Relaxed structures: Si

The amount of Ga in Si was varied, by putting it in place of one Si atom (site 2 of 4) in cells of 32, 16 and 8 atoms. In each cell the atoms and the lattice relaxed.

Ga substituting for Si (site 2 of 4) in Si (C2/m), 3.12% Ga, relaxed in r2SCAN (VASP):
32
Lattice="-6.9561 -5.7535 -0.0074 -6.2114 1.9178 -6.2975 0.746 -7.6728 -6.2918" pbc="T T T"
Si -6.325 -5.782 -11.789
Si -6.544 -7.691 -10.385
Si -6.524 -3.848 -10.411
Si -8.925 -11.514 -9.997
Si -8.914 -7.676 -9.97
Si -9.706 -9.597 -8.918
Si -9.717 -5.75 -8.928
Si -5.127 -7.677 -8.461
Si -5.121 -3.836 -8.482
Si -5.328 -5.748 -7.08
Si -5.345 -1.92 -7.082
Si -5.349 -9.578 -7.05
Si -9.119 -9.587 -6.658
Si -2.157 -7.677 -6.65
Si -9.133 -5.756 -6.677
Si -9.136 -1.911 -6.685
Si -3.307 -9.588 -5.924
Si -3.284 -5.758 -5.922
Si -10.273 -3.838 -5.949
Si -3.301 -1.918 -5.927
Si -7.08 -9.57 -5.49
Si -7.092 -5.742 -5.537
Si -7.109 -1.919 -5.529
Si -7.288 -7.645 -4.111
Si -7.312 -3.834 -4.145
Si -2.675 -5.747 -3.667
Si -2.69 -1.917 -3.67
Si -3.487 -3.834 -2.64
Si -3.501 -0.002 -2.617
Si -5.878 -7.668 -2.189
Ga -5.902 -3.832 -2.227
Si -6.095 -5.772 -0.777

Ga substituting for Si (site 2 of 4) in Si (C2/m), 3.12% Ga, relaxed in PBEsol (GPAW):
32
Lattice="-6.9565 -5.7526 -0.0113 -6.2148 1.9169 -6.3025 0.7433 -7.6727 -6.2949" pbc="T T T"
Si -6.327 -5.787 -11.789
Si -6.548 -7.694 -10.387
Si -6.526 -3.851 -10.419
Si -8.931 -11.514 -10.01
Si -8.914 -7.676 -9.978
Si -9.713 -9.598 -8.926
Si -9.724 -5.751 -8.938
Si -5.129 -7.676 -8.465
Si -5.124 -3.836 -8.489
Si -5.357 -9.571 -7.054
Si -5.331 -5.746 -7.091
Si -5.353 -1.922 -7.094
Si -9.119 -9.586 -6.663
Si -2.154 -7.677 -6.652
Si -9.134 -5.757 -6.685
Si -9.139 -1.909 -6.692
Si -10.28 -3.839 -5.96
Si -3.313 -9.587 -5.928
Si -3.289 -5.759 -5.926
Si -3.31 -1.918 -5.932
Si -7.083 -9.566 -5.486
Si -7.093 -5.743 -5.544
Si -7.112 -1.916 -5.533
Si -7.324 -3.834 -4.16
Si -7.291 -7.639 -4.115
Si -2.669 -5.748 -3.671
Si -2.688 -1.914 -3.674
Si -3.484 -3.834 -2.645
Si -3.504 -0.002 -2.617
Si -5.878 -7.671 -2.195
Ga -5.906 -3.831 -2.234
Si -6.1 -5.78 -0.783

Ga substituting for Si (site 2 of 4) in Si (C2/m), 6.25% Ga, relaxed in r2SCAN (VASP):
16
Lattice="7.0038 -1.9041 0.0142 -0.7435 3.8088 6.3182 -0.7457 -3.8153 6.3218" pbc="T T T"
Si 6.104 -1.888 0.784
Si 3.542 0.001 2.625
Si 2.73 -1.903 3.695
Si 0.352 -1.907 4.125
Ga 0.34 1.899 4.07
Si 0.133 -0.017 5.595
Si 3.322 1.898 5.941
Si 3.32 -1.904 5.959
Si 2.173 -3.813 6.698
Si 2.183 -0.003 6.715
Si 5.359 -1.927 7.121
Si 5.14 -3.825 8.52
Si 5.194 0.01 8.519
Si 2.829 -0.006 8.967
Si 2.01 -1.91 10.003
Si -0.615 0.011 11.898

Ga substituting for Si (site 2 of 4) in Si (C2/m), 6.25% Ga, relaxed in PBEsol (GPAW):
16
Lattice="7.0141 -1.9023 0.0179 -0.741 3.8062 6.3205 -0.744 -3.8138 6.3247" pbc="T T T"
Si 6.112 -1.887 0.788
Si 3.549 -0.001 2.626
Si 2.731 -1.902 3.7
Si 0.357 -1.906 4.128
Ga 0.344 1.899 4.07
Si 0.135 -0.023 5.6
Si 3.333 1.894 5.944
Si 3.331 -1.903 5.964
Si 2.176 -3.812 6.701
Si 2.185 -0.004 6.722
Si 5.369 -1.926 7.131
Si 5.142 -3.825 8.523
Si 5.21 0.011 8.527
Si 2.848 -0.004 8.973
Si 2.023 -1.908 10.007
Si -0.612 0.016 11.903

Ga substituting for Si (site 2 of 4) in Si (C2/m), 12.5% Ga, relaxed in r2SCAN (VASP):
8
Lattice="0 3.7208 0 -0.7749 0 6.4519 7.1155 -1.8604 -0.0069" pbc="T T T"
Si 2.945 0 0.439
Si 6.15 1.86 0.767
Si 5.975 0 2.202
Si 3.638 0 2.666
Si 2.817 1.86 3.771
Ga 0.387 1.86 4.075
Si 0.11 0 5.821
Si 3.34 1.86 6.038

Ga substituting for Si (site 2 of 4) in Si (C2/m), 12.5% Ga, relaxed in PBEsol (GPAW):
8
Lattice="0 3.6872 0 -0.7848 0 6.4884 7.1422 -1.8436 -0.0147" pbc="T T T"
Si 2.949 0 0.446
Si 6.17 1.844 0.756
Si 5.986 0 2.211
Si 3.656 0 2.669
Si 2.823 1.844 3.795
Ga 0.389 1.844 4.099
Si 0.102 0 5.861
Si 3.355 1.844 6.058
